Relaxed structures: InNbF8

In InNbF8, every In atom was replaced by Al, Sc or Ga. Each began in the structure of InNbF8, and the atoms and the lattice relaxed within its symmetry.

InNbF8 (Amm2), relaxed in rev-vdW-DF2 (VASP):
{"group": "Amm2", "cell": {"a": 7.026, "b": 6.365, "c": 5.699}, "sites": [["F", "4c", 0.2746, 0, 0.4018], ["F", "4c", 0.3001, 0, 0.8441], ["F", "4d", 0, 0.242, 0.1269], ["F", "4e", 0.5, 0.2163, 0.1563], ["In", "2a", 0, 0, 0.8705], ["Nb", "2b", 0.5, 0, 0.5711]]}

InNbF8 (Amm2), relaxed in r2SCAN+D3(BJ) (VASP):
{"group": "Amm2", "cell": {"a": 6.979, "b": 6.313, "c": 5.551}, "sites": [["F", "4c", 0.2694, 0, 0.4001], ["F", "4c", 0.301, 0, 0.8447], ["F", "4d", 0, 0.2413, 0.1272], ["F", "4e", 0.5, 0.2164, 0.1617], ["In", "2a", 0, 0, 0.8684], ["Nb", "2b", 0.5, 0, 0.5639]]}

InNbF8 (Amm2), relaxed in r2SCAN+rVV10 (VASP):
{"group": "Amm2", "cell": {"a": 6.983, "b": 6.312, "c": 5.466}, "sites": [["F", "4c", 0.2616, 0, 0.3982], ["F", "4c", 0.3017, 0, 0.847], ["F", "4d", 0, 0.2398, 0.1273], ["F", "4e", 0.5, 0.213, 0.1668], ["In", "2a", 0, 0, 0.8651], ["Nb", "2b", 0.5, 0, 0.5564]]}

AlNbF8 (Amm2), relaxed in rev-vdW-DF2 (VASP) (doubtful: two programs disagree under rev-vdW-DF2):
{"group": "Amm2", "cell": {"a": 5.719, "b": 7.129, "c": 6.651}, "sites": [["Al", "2a", 0, 0, 0.9756], ["F", "4c", 0.2488, 0, 0.8205], ["F", "4c", 0.2598, 0, 0.4053], ["F", "4d", 0, 0.203, 0.1003], ["F", "4e", 0.5, 0.2426, 0.1427], ["Nb", "2b", 0.5, 0, 0.5869]]}

AlNbF8 (Amm2), relaxed in r2SCAN+D3(BJ) (VASP) (doubtful: two programs disagree under rev-vdW-DF2):
{"group": "Amm2", "cell": {"a": 5.665, "b": 6.986, "c": 6.506}, "sites": [["Al", "2a", 0, 0, 0.978], ["F", "4c", 0.2496, 0, 0.8227], ["F", "4c", 0.2569, 0, 0.4009], ["F", "4d", 0, 0.2059, 0.1041], ["F", "4e", 0.5, 0.2388, 0.1416], ["Nb", "2b", 0.5, 0, 0.5835]]}

AlNbF8 (Amm2), relaxed in r2SCAN+rVV10 (VASP):
{"group": "Amm2", "cell": {"a": 5.661, "b": 6.902, "c": 6.501}, "sites": [["Al", "2a", 0, 0, 0.9799], ["F", "4c", 0.2502, 0, 0.8251], ["F", "4c", 0.2523, 0, 0.398], ["F", "4d", 0, 0.2089, 0.1058], ["F", "4e", 0.5, 0.2321, 0.1404], ["Nb", "2b", 0.5, 0, 0.5815]]}

ScNbF8 (Amm2), relaxed in rev-vdW-DF2 (VASP):
{"group": "Amm2", "cell": {"a": 6.956, "b": 6.242, "c": 5.552}, "sites": [["F", "4c", 0.2682, 0, 0.398], ["F", "4c", 0.294, 0, 0.8422], ["F", "4d", 0, 0.2421, 0.1285], ["F", "4e", 0.5, 0.2128, 0.1607], ["Nb", "2b", 0.5, 0, 0.5629], ["Sc", "2a", 0, 0, 0.8784]]}

ScNbF8 (Amm2), relaxed in r2SCAN+D3(BJ) (VASP):
{"group": "Amm2", "cell": {"a": 6.922, "b": 6.203, "c": 5.447}, "sites": [["F", "4c", 0.2649, 0, 0.397], ["F", "4c", 0.2958, 0, 0.843], ["F", "4d", 0, 0.2423, 0.129], ["F", "4e", 0.5, 0.2128, 0.1648], ["Nb", "2b", 0.5, 0, 0.5576], ["Sc", "2a", 0, 0, 0.8749]]}

ScNbF8 (Amm2), relaxed in r2SCAN+rVV10 (VASP):
{"group": "Amm2", "cell": {"a": 6.93, "b": 6.206, "c": 5.388}, "sites": [["F", "4c", 0.2583, 0, 0.395], ["F", "4c", 0.2963, 0, 0.8448], ["F", "4d", 0, 0.242, 0.1293], ["F", "4e", 0.5, 0.2094, 0.1684], ["Nb", "2b", 0.5, 0, 0.5514], ["Sc", "2a", 0, 0, 0.8737]]}

GaNbF8 (Cmmm), relaxed in rev-vdW-DF2 (VASP) (doubtful: two programs disagree under rev-vdW-DF2):
{"group": "Cmmm", "cell": {"a": 5.731, "b": 7.849, "c": 5.672}, "sites": [["F", "4i", 0, 0.223, 0], ["F", "4j", 0, 0.2613, 0.5], ["F", "8o", 0.2401, 0.5, 0.2592], ["Ga", "2a", 0, 0, 0], ["Nb", "2c", 0, 0.5, 0.5]]}

GaNbF8 (Cmmm), relaxed in r2SCAN+D3(BJ) (VASP) (doubtful: two programs disagree under rev-vdW-DF2):
{"group": "Cmmm", "cell": {"a": 5.667, "b": 7.688, "c": 5.594}, "sites": [["F", "4i", 0, 0.2274, 0], ["F", "4j", 0, 0.2576, 0.5], ["F", "8o", 0.2425, 0.5, 0.2575], ["Ga", "2a", 0, 0, 0], ["Nb", "2c", 0, 0.5, 0.5]]}

GaNbF8 (Cmmm), relaxed in r2SCAN+rVV10 (VASP):
{"group": "Cmmm", "cell": {"a": 5.694, "b": 7.599, "c": 5.597}, "sites": [["F", "4i", 0, 0.2305, 0], ["F", "4j", 0, 0.2515, 0.5], ["F", "8o", 0.244, 0.5, 0.2551], ["Ga", "2a", 0, 0, 0], ["Nb", "2c", 0, 0.5, 0.5]]}

GaNbF8 (Amm2), held on the lattice of InNbF8, relaxed in HSE06+D3 (VASP):
{"group": "Amm2", "cell": {"a": 7.031, "b": 6.338, "c": 5.708}, "sites": [["F", "4c", 0.2625, 0, 0.832], ["F", "4c", 0.2877, 0, 0.3995], ["F", "4d", 0, 0.2293, 0.0998], ["F", "4e", 0.5, 0.224, 0.1742], ["Ga", "2a", 0, 0, 0.9106], ["Nb", "2b", 0.5, 0, 0.5784]]}

GaNbF8 (Amm2), held on the lattice of InNbF8, relaxed in rev-vdW-DF2 (VASP):
{"group": "Amm2", "cell": {"a": 7.026, "b": 6.365, "c": 5.699}, "sites": [["F", "4c", 0.2667, 0, 0.837], ["F", "4c", 0.2824, 0, 0.398], ["F", "4d", 0, 0.231, 0.1035], ["F", "4e", 0.5, 0.2207, 0.1693], ["Ga", "2a", 0, 0, 0.909], ["Nb", "2b", 0.5, 0, 0.5754]]}

GaNbF8 (Amm2), held on the lattice of InNbF8, relaxed in r2SCAN+D3(BJ) (VASP):
{"group": "Amm2", "cell": {"a": 6.979, "b": 6.314, "c": 5.551}, "sites": [["F", "4c", 0.2673, 0, 0.8386], ["F", "4c", 0.2771, 0, 0.3947], ["F", "4d", 0, 0.2311, 0.1079], ["F", "4e", 0.5, 0.222, 0.1748], ["Ga", "2a", 0, 0, 0.9015], ["Nb", "2b", 0.5, 0, 0.5664]]}

GaNbF8 (Amm2), held on the lattice of InNbF8, relaxed in r2SCAN+rVV10 (VASP):
{"group": "Amm2", "cell": {"a": 6.985, "b": 6.311, "c": 5.465}, "sites": [["F", "4c", 0.2687, 0, 0.8424], ["F", "4c", 0.2696, 0, 0.392], ["F", "4d", 0, 0.2322, 0.1102], ["F", "4e", 0.5, 0.2186, 0.1772], ["Ga", "2a", 0, 0, 0.897], ["Nb", "2b", 0.5, 0, 0.5594]]}
